Relaxed structures: MgSe

In MgSe, every Se atom was replaced by O, S or Te. Each began in the structure of MgSe, and the atoms and the lattice relaxed within its symmetry.

MgSe (Fm-3m), relaxed in PBE+SOC (VASP):
{"group": "Fm-3m", "cell": {"a": 5.505}, "sites": [["Mg", "4a", 0, 0, 0], ["Se", "4b", 0, 0, 0.5]]}

MgSe (Fm-3m), relaxed in PBE+D3 (SIESTA):
{"group": "Fm-3m", "cell": {"a": 5.494}, "sites": [["Mg", "4a", 0, 0, 0], ["Se", "4b", 0, 0, 0.5]]}

MgO (Fm-3m), relaxed in PBE+SOC (VASP):
{"group": "Fm-3m", "cell": {"a": 4.246}, "sites": [["Mg", "4a", 0, 0, 0], ["O", "4b", 0, 0, 0.5]]}

MgS (Fm-3m), relaxed in PBE+SOC (VASP):
{"group": "Fm-3m", "cell": {"a": 5.223}, "sites": [["Mg", "4a", 0, 0, 0], ["S", "4b", 0, 0, 0.5]]}

MgTe (Fm-3m), relaxed in PBE+SOC (VASP):
{"group": "Fm-3m", "cell": {"a": 5.976}, "sites": [["Mg", "4a", 0, 0, 0], ["Te", "4b", 0, 0, 0.5]]}

MgTe (Fm-3m), relaxed in PBE+D3 (SIESTA):
{"group": "Fm-3m", "cell": {"a": 5.95}, "sites": [["Mg", "4a", 0, 0, 0], ["Te", "4b", 0, 0, 0.5]]}

MgS (Fm-3m), held on the lattice of MgSe, relaxed in PBE+SOC (VASP):
{"group": "Fm-3m", "cell": {"a": 5.505}, "sites": [["Mg", "4a", 0, 0, 0], ["S", "4b", 0, 0, 0.5]]}

MgS (Fm-3m), held on the lattice of MgSe, relaxed in r2SCAN (VASP):
{"group": "Fm-3m", "cell": {"a": 5.464}, "sites": [["Mg", "4a", 0, 0, 0], ["S", "4b", 0, 0, 0.5]]}
